Ta2CrFe3 (Cmcm)

The starting structure is that of TaCrCo (Amm2), with the Cr on one of its sites replaced by Fe, and Co replaced by Fe.

Method
VASP relaxed the atoms and the lattice in PBE, with PBE PAW potentials (Cr_pv, Fe_pv, Ta_pv), a 520 eV cutoff, Gaussian smearing of 0.1 eV and 3×7×7 k-points along the computed cell's own vectors. The spins are collinear and spin–orbit coupling is left out, so no moment has an orbital part. An atom's moment is the part within a sphere round it, so the atoms' moments needn't add up to the cell's. In a test, such moments on V to Ni lay typically 0.2 to 0.4 μB from measured ordered moments. In a test, a search of spin orders like the one below ended with antiparallel spins for three in four known antiferromagnets, and with parallel ones for seven in eight ferromagnets.

Computing times, on virtual CPUs of a shared server
Method | k-points | Work | Runs | Total CPU time
PBE (VASP) | 3×7×7 | 1 cell of 12 atoms, relaxed | 6 | 7.1 h
A total includes any relaxation, mostly from another method's geometry, and further runs for band edges, spin states, other properties or references, whose cells and meshes can differ.

The PBE formation energy is against the pure elements, each relaxed by the same method, and has no fitted corrections. In a test on known compounds, such values lay typically 0.05 eV per atom from measured enthalpies, and over 0.18 in one case of ten. It doesn't show whether the crystal is stable against other compounds.

Results
Property | Method and value
Net spin moment of the 12-atom cell | PBE gives 1.95 μB
Formation energy | PBE gives −0.189 eV/atom
Volume | PBE gives 13.00 Å³ per atom

In PBE the state given has parallel spins, and no gap or one of under 0.1 eV. Its spins started with sizes of 3 μB on Cr and 3 μB on Fe. The crystal was first relaxed from a start with parallel spins, and two other patterns of signs were then tried at that geometry. The first state is the one given. The nearest other had antiparallel spins that cancel, and lay within 1 meV per atom of Fe of it, above or below. So small a difference leaves the true order open. The relaxation kept the symmetry of the atoms and their starting spins. Any distortions of under 0.02 Å were then averaged out. The crystal started in the space group Amm2 and ended in Cmcm.

Structure
The crystal is orthorhombic (Cmcm). Its 12-atom cell in fractional coordinates:
a, b, c = 7.932, 4.73, 4.73 Å; α, β, γ = 61.51°, 90°, 90°
Cr 0.5 0.1672 0.1672
Cr 0 0.8329 0.8329
Fe 0 0.3449 0.8345
Fe 0 0.8345 0.3449
Fe 0.75 0 0
Fe 0.25 0 0
Fe 0.5 0.6552 0.1655
Fe 0.5 0.1655 0.6552
Ta 0.6852 0.6672 0.6672
Ta 0.8148 0.3328 0.3328
Ta 0.1852 0.3328 0.3328
Ta 0.3148 0.6672 0.6672

Spin moments in μB, in the same order of atoms:
PBE: −0.14 −0.14 0.62 0.62 −0.08 −0.08 0.62 0.62 −0.01 −0.01 −0.01 −0.01